Relaxed structures: KRuO3

In KRuO3, every K atom was replaced by Li, Rb or Cs. Each began in the structure of KRuO3, and the atoms and the lattice relaxed within its symmetry.

KRuO3 (R-3), relaxed in PBEsol (VASP):
{"group": "R-3", "cell": {"a": 5.373, "c": 17.286}, "sites": [["K", "6c", 0, 0, 0.137], ["O", "18f", 0.0031, 0.4073, 0.9396], ["Ru", "6c", 0, 0, 0.3345]]}

RbRuO3 (R-3m), relaxed in PBEsol (VASP):
{"group": "R-3m", "cell": {"a": 5.386, "c": 17.959}, "sites": [["O", "18h", 0.0015, 0.5007, 0.9351], ["Rb", "6c", 0, 0, 0.1244], ["Ru", "6c", 0, 0, 0.3338]]}

CsRuO3 (R-3m), relaxed in PBEsol (VASP):
{"group": "R-3m", "cell": {"a": 5.412, "c": 19.7}, "sites": [["Cs", "6c", 0, 0, 0.1207], ["O", "18h", 0.001, 0.5005, 0.941], ["Ru", "6c", 0, 0, 0.3336]]}

RbRuO3 (R-3m), held on the lattice of KRuO3, relaxed in r2SCAN (VASP):
{"group": "R-3m", "cell": {"a": 5.373, "c": 17.243}, "sites": [["O", "18h", 0.0009, 0.5005, 0.9323], ["Rb", "6c", 0, 0, 0.1244], ["Ru", "6c", 0, 0, 0.3338]]}

RbRuO3 (R-3m), held on the lattice of KRuO3, relaxed in PBEsol (VASP):
{"group": "R-3m", "cell": {"a": 5.373, "c": 17.279}, "sites": [["O", "18h", 0.0012, 0.5006, 0.9327], ["Rb", "6c", 0, 0, 0.1241], ["Ru", "6c", 0, 0, 0.3339]]}
